Sr2Cr2In (C2/c)

The starting structure is that of Sr2Pd2In (C2/c), with Pd replaced by Cr.

VASP relaxed the atoms and the lattice in PBE, with PBE PAW potentials (Cr_pv, Sr_sv, In_d), a 520 eV cutoff, Gaussian smearing of 0.1 eV and 5×5×3 k-points along the computed cell's own vectors. The spins are collinear and spin–orbit coupling is left out, so no moment has an orbital part. An atom's moment is the part within a sphere round it, so the atoms' moments needn't add up to the cell's. In a test, such moments on V to Ni lay typically 0.2 to 0.4 μB from measured ordered moments. In a test, a search of spin orders like the one below ended with antiparallel spins for three in four known antiferromagnets, and with parallel ones for seven in eight ferromagnets.

Computing times, on virtual CPUs of a shared Intel Xeon server
Method | k-points | Work | Runs | Total CPU time
PBE (VASP) | 5×5×3 | 1 cell of 10 atoms, relaxed | 12 | 16 h
A total includes any relaxation, mostly from another method's geometry, and further runs for band edges, spin states, other properties or references, whose cells and meshes can differ.

The PBE formation energy is against the pure elements, each relaxed by the same method, and has no fitted corrections. In a test on known compounds, such values lay typically 0.05 eV per atom from measured enthalpies, and over 0.18 in one case of ten.

The crystal is monoclinic (C2/c). Its 10-atom cell in extended XYZ format, in Å:
10
Lattice="5.1402 -3.1763 0.0283 5.1402 3.1763 0.0283 -1.891 0 8.9696" pbc="T T T"
Cr 1.815 -2.285 8.96
Cr 5.629 -2.285 4.551
Cr 6.574 2.285 0.066
Cr 2.761 2.285 4.475
Sr 5.44 0.858 5.9
Sr 2.004 0.858 7.611
Sr 2.95 -0.858 3.127
Sr 6.385 -0.858 1.415
In 3.722 -2.316 6.755
In 4.667 2.316 2.271

Spin moments in μB, in the same order of atoms:
PBE: 3.76 3.76 −3.76 −3.76 −0.01 −0.01 0.01 0.01 −0.02 0.02

Net spin moment of the 10-atom cell: PBE gives 0.00 μB
Formation energy: PBE gives 0.324 eV/atom
Volume: PBE gives 29.32 Å³ per atom

In PBE the state given has antiparallel spins that cancel, and no gap or one of under 0.1 eV. Its spins started with sizes of 3 μB on Cr. The crystal was first relaxed from a start with parallel spins, and two other patterns of signs were then tried at that geometry. The lower lay 95 meV per atom of Cr below the first state, so it was relaxed in its turn and is the one given. The first had parallel spins, with a net moment of 17.56 μB for this cell. An order that wasn't tried may lie lower. The relaxation kept the symmetry of the atoms and their starting spins. Any distortions of under 0.02 Å were then averaged out.

As the formation energy is positive, the crystal is unstable against its elements in this method.